Relaxed structures: Hf3Ge2

In Hf3Ge2, every Hf atom was replaced by Al, Zn or Ga. Each began in the structure of Hf3Ge2, and the atoms and the lattice relaxed within its symmetry.

Al3Ge2 (P4/mbm), unstable to distortion according to a learned potential, relaxed in r2SCAN (VASP):
{"group": "P4/mbm", "cell": {"a": 7.668, "c": 2.967}, "sites": [["Al", "2a", 0, 0, 0], ["Al", "4h", 0.1385, 0.6385, 0.5], ["Ge", "4g", 0.1595, 0.3405, 0]]}

Al3Ge2 (P4/mbm), unstable to distortion according to a learned potential, relaxed in PBE (GPAW) (doubtful: it relaxed to a cell whose proportions differ from the given one's by over 8%):
{"group": "P4/mbm", "cell": {"a": 7.591, "c": 3.184}, "sites": [["Al", "2a", 0, 0, 0], ["Al", "4h", 0.1363, 0.6363, 0.5], ["Ge", "4g", 0.1601, 0.3399, 0]]}

Zn3Ge2 (P4/mbm), unstable to distortion according to a learned potential, relaxed in r2SCAN (VASP):
{"group": "P4/mbm", "cell": {"a": 6.677, "c": 3.904}, "sites": [["Ge", "4g", 0.133, 0.367, 0], ["Zn", "2a", 0, 0, 0], ["Zn", "4h", 0.1806, 0.6806, 0.5]]}

Ga3Ge2 (P4/mbm), unstable to distortion according to a learned potential, relaxed in r2SCAN (VASP):
{"group": "P4/mbm", "cell": {"a": 7.048, "c": 3.887}, "sites": [["Ga", "2a", 0, 0, 0], ["Ga", "4h", 0.1755, 0.6755, 0.5], ["Ge", "4g", 0.1323, 0.3677, 0]]}

Ga3Ge2 (P4/mbm), unstable to distortion according to a learned potential, relaxed in PBE (GPAW):
{"group": "P4/mbm", "cell": {"a": 7.119, "c": 3.976}, "sites": [["Ga", "2a", 0, 0, 0], ["Ga", "4h", 0.1737, 0.6737, 0.5], ["Ge", "4g", 0.1324, 0.3676, 0]]}

Zn3Ge2 (P4/mbm), held on the lattice of Hf3Ge2, relaxed in r2SCAN (VASP):
{"group": "P4/mbm", "cell": {"a": 7.103, "c": 3.698}, "sites": [["Ge", "4g", 0.178, 0.322, 0], ["Zn", "2a", 0, 0, 0], ["Zn", "4h", 0.1271, 0.6271, 0.5]]}

Zn3Ge2 (P4/mbm), held on the lattice of Hf3Ge2, relaxed in PBE (GPAW):
{"group": "P4/mbm", "cell": {"a": 7.177, "c": 3.702}, "sites": [["Ge", "4g", 0.1719, 0.3281, 0], ["Zn", "2a", 0, 0, 0], ["Zn", "4h", 0.1309, 0.6309, 0.5]]}
